Relaxed structures: SrAu2ZnGa

In SrAu2ZnGa, one Ga atom in 5 was replaced by Cd or In. All runs used one cell of 25 atoms, in which the atoms and the lattice relaxed.

SrAu2ZnGa (I-4m2), relaxed in r2SCAN+SOC:
{"group": "I-4m2", "cell": {"a": 4.369, "c": 11.205}, "sites": [["Au", "4e", 0, 0, 0.3756], ["Ga", "2d", 0, 0.5, 0.75], ["Sr", "2a", 0, 0, 0], ["Zn", "2c", 0, 0.5, 0.25]]}

SrAu2ZnGa (I-4m2), relaxed in HSE06:
{"group": "I-4m2", "cell": {"a": 4.391, "c": 11.417}, "sites": [["Au", "4e", 0, 0, 0.3769], ["Ga", "2d", 0, 0.5, 0.75], ["Sr", "2a", 0, 0, 0], ["Zn", "2c", 0, 0.5, 0.25]]}

SrAu2ZnGa (I-4m2), relaxed in HSEsol:
{"group": "I-4m2", "cell": {"a": 4.345, "c": 11.23}, "sites": [["Au", "4e", 0, 0, 0.3767], ["Ga", "2d", 0, 0.5, 0.75], ["Sr", "2a", 0, 0, 0], ["Zn", "2c", 0, 0.5, 0.25]]}

Cd substituting for Ga in SrAu2ZnGa (I-4m2), 1 in 5, relaxed in r2SCAN:
{"group": "I-4", "cell": {"a": 9.775, "c": 11.428}, "sites": [["Au", "4e", 0, 0, 0.3763], ["Au", "8g", 0.1001, 0.297, 0.8714], ["Au", "8g", 0.1052, 0.2896, 0.1153], ["Cd", "2c", 0, 0.5, 0.25], ["Ga", "8g", 0.1006, 0.8013, 0.7478], ["Sr", "2a", 0, 0, 0], ["Sr", "8g", 0.0982, 0.2999, 0.5028], ["Zn", "2d", 0, 0.5, 0.75], ["Zn", "8g", 0.0961, 0.7954, 0.2518]]}

Cd substituting for Ga in SrAu2ZnGa (I-4m2), 1 in 5, relaxed in PBEsol:
{"group": "I-4", "cell": {"a": 9.625, "c": 11.494}, "sites": [["Au", "4e", 0, 0, 0.379], ["Au", "8g", 0.1008, 0.2983, 0.8756], ["Au", "8g", 0.1058, 0.2886, 0.1148], ["Cd", "2c", 0, 0.5, 0.25], ["Ga", "8g", 0.0985, 0.8003, 0.7479], ["Sr", "2a", 0, 0, 0], ["Sr", "8g", 0.0979, 0.3009, 0.5012], ["Zn", "2d", 0, 0.5, 0.75], ["Zn", "8g", 0.0971, 0.7964, 0.2513]]}

Cd substituting for Ga in SrAu2ZnGa (I-4m2), 1 in 5, relaxed in r2SCAN+SOC:
{"group": "I-4", "cell": {"a": 9.754, "c": 11.381}, "sites": [["Au", "4e", 0, 0, 0.3764], ["Au", "8g", 0.1004, 0.2975, 0.8719], ["Au", "8g", 0.1054, 0.2892, 0.1156], ["Cd", "2c", 0, 0.5, 0.25], ["Ga", "8g", 0.1, 0.8012, 0.7478], ["Sr", "2a", 0, 0, 0], ["Sr", "8g", 0.0983, 0.3, 0.5027], ["Zn", "2d", 0, 0.5, 0.75], ["Zn", "8g", 0.0964, 0.7955, 0.2517]]}

Cd substituting for Ga in SrAu2ZnGa (I-4m2), 1 in 5, relaxed in HSE06:
{"group": "I-4", "cell": {"a": 9.813, "c": 11.575}, "sites": [["Au", "4e", 0, 0, 0.3774], ["Au", "8g", 0.0989, 0.2959, 0.8718], ["Au", "8g", 0.1052, 0.29, 0.1132], ["Cd", "2c", 0, 0.5, 0.25], ["Ga", "8g", 0.1025, 0.8016, 0.7472], ["Sr", "2a", 0, 0, 0], ["Sr", "8g", 0.0979, 0.2997, 0.5034], ["Zn", "2d", 0, 0.5, 0.75], ["Zn", "8g", 0.0955, 0.7953, 0.2522]]}

Cd substituting for Ga in SrAu2ZnGa (I-4m2), 1 in 5, relaxed in HSEsol:
{"group": "I-4", "cell": {"a": 9.698, "c": 11.401}, "sites": [["Au", "4e", 0, 0, 0.3774], ["Au", "8g", 0.0991, 0.2954, 0.8714], ["Au", "8g", 0.1051, 0.2904, 0.1131], ["Cd", "2c", 0, 0.5, 0.25], ["Ga", "8g", 0.1026, 0.8018, 0.7472], ["Sr", "2a", 0, 0, 0], ["Sr", "8g", 0.0979, 0.3, 0.5035], ["Zn", "2d", 0, 0.5, 0.75], ["Zn", "8g", 0.095, 0.7948, 0.2522]]}

In substituting for Ga in SrAu2ZnGa (I-4m2), 1 in 5, relaxed in r2SCAN:
{"group": "I-4", "cell": {"a": 9.806, "c": 11.384}, "sites": [["Au", "4e", 0, 0, 0.3765], ["Au", "8g", 0.1026, 0.2991, 0.8726], ["Au", "8g", 0.105, 0.29, 0.1178], ["Ga", "8g", 0.0977, 0.8012, 0.7493], ["In", "2c", 0, 0.5, 0.25], ["Sr", "2a", 0, 0, 0], ["Sr", "8g", 0.0991, 0.2999, 0.5031], ["Zn", "2d", 0, 0.5, 0.75], ["Zn", "8g", 0.0975, 0.7982, 0.2513]]}

In substituting for Ga in SrAu2ZnGa (I-4m2), 1 in 5, relaxed in PBEsol:
{"group": "I-4", "cell": {"a": 9.682, "c": 11.398}, "sites": [["Au", "4e", 0, 0, 0.3788], ["Au", "8g", 0.1023, 0.2989, 0.8749], ["Au", "8g", 0.1051, 0.29, 0.116], ["Ga", "8g", 0.0978, 0.8011, 0.7491], ["In", "2c", 0, 0.5, 0.25], ["Sr", "2a", 0, 0, 0], ["Sr", "8g", 0.0987, 0.3005, 0.5027], ["Zn", "2d", 0, 0.5, 0.75], ["Zn", "8g", 0.0976, 0.7984, 0.2513]]}

In substituting for Ga in SrAu2ZnGa (I-4m2), 1 in 5, relaxed in r2SCAN+SOC:
{"group": "I-4", "cell": {"a": 9.791, "c": 11.322}, "sites": [["Au", "4e", 0, 0, 0.3763], ["Au", "8g", 0.1025, 0.2991, 0.8725], ["Au", "8g", 0.105, 0.2903, 0.1178], ["Ga", "8g", 0.0979, 0.8012, 0.7494], ["In", "2c", 0, 0.5, 0.25], ["Sr", "2a", 0, 0, 0], ["Sr", "8g", 0.0991, 0.3, 0.5032], ["Zn", "2d", 0, 0.5, 0.75], ["Zn", "8g", 0.0975, 0.7981, 0.2511]]}

In substituting for Ga in SrAu2ZnGa (I-4m2), 1 in 5, relaxed in HSE06:
{"group": "I-4", "cell": {"a": 9.838, "c": 11.54}, "sites": [["Au", "4e", 0, 0, 0.3779], ["Au", "8g", 0.1026, 0.2987, 0.8737], ["Au", "8g", 0.1049, 0.2905, 0.1163], ["Ga", "8g", 0.0983, 0.8015, 0.7494], ["In", "2c", 0, 0.5, 0.25], ["Sr", "2a", 0, 0, 0], ["Sr", "8g", 0.0989, 0.3001, 0.5032], ["Zn", "2d", 0, 0.5, 0.75], ["Zn", "8g", 0.0971, 0.7982, 0.2515]]}

In substituting for Ga in SrAu2ZnGa (I-4m2), 1 in 5, relaxed in HSEsol:
{"group": "I-4", "cell": {"a": 9.73, "c": 11.356}, "sites": [["Au", "4e", 0, 0, 0.3777], ["Au", "8g", 0.1025, 0.2977, 0.8721], ["Au", "8g", 0.1047, 0.2914, 0.1153], ["Ga", "8g", 0.0994, 0.8025, 0.7494], ["In", "2c", 0, 0.5, 0.25], ["Sr", "2a", 0, 0, 0], ["Sr", "8g", 0.0989, 0.3002, 0.5039], ["Zn", "2d", 0, 0.5, 0.75], ["Zn", "8g", 0.0958, 0.7973, 0.2519]]}
